Computed properties of PbHg4S3Se2 (C2/m)

PbHg4S3Se2 was built from PbCd4S3Se2 (C2/m; itself made from CdS by substitution) by replacing Cd by Hg.

How was it computed?
r2SCAN: meta-GGA DFT (our DFT code), gave the structure
PBEsol: plane-wave DFT (our DFT code), relaxed for itself
PET-MAD-S 1.6: machine-learned potential, relaxed for itself

Computing times, on virtual CPUs of a shared AMD EPYC server
Method | k-points | One run
r2SCAN (our DFT code) | 9×9×9 | 3.4 min on 2 CPUs
r2SCAN (VASP) | 9×9×9 | not given
PBEsol (our DFT code) | 9×9×9 | 97 s on 2 CPUs
HSE06 (our DFT code) | 9×9×9 | 1.8 min on 16 CPUs
PET-MAD-S 1.6 | n/a | under 1 s on 1 CPU
One run is the wall time to compute the 10-atom cell from scratch, at fixed geometry with those k-points, plus any analysis of its bands, orbitals and charges, which differs between methods.

A machine-learned potential finds that this structure, once disturbed, distorts and gains at least 85 meV per atom. The formation energy's elemental references include the S8 molecule. The density of states is a broadened average over interpolated bands, and can be 20% or more from the value at the Fermi level itself.

Where are the atoms?
The crystal is monoclinic (C2/m). Its primitive cell in fractional coordinates:
a, b, c = 4.031, 6.962, 9.025 Å; α, β, γ = 74.64°, 102.9°, 106.83°
S 0.3982 0.1853 0.6111
S 0 0 0
S 0.6018 0.8147 0.3889
Se 0.2089 0.6093 0.8086
Se 0.7911 0.3907 0.1914
Hg 0.1952 0.0968 0.2937
Hg 0.8048 0.9032 0.7063
Hg 0.5902 0.2826 0.8977
Hg 0.4098 0.7174 0.1023
Pb 0 0.5 0.5

What is known of its stability?
At 0 K, PET-MAD-S 1.6 finds it unstable, with imaginary vibration at the zone centre (down to 141i cm⁻¹).

What does the calculation predict?
Method | Formation energy (eV/atom) | Volume per atom (Å³) | Density of states at E_F (states/eV per atom)
r2SCAN | −0.220 | 23.08 | 0.10
PBEsol | −0.189 | 22.21 | 0.18
PET-MAD-S 1.6 | −0.208 | 23.49 | n/a

It has no band gap in r2SCAN. It has none in HSE06 either.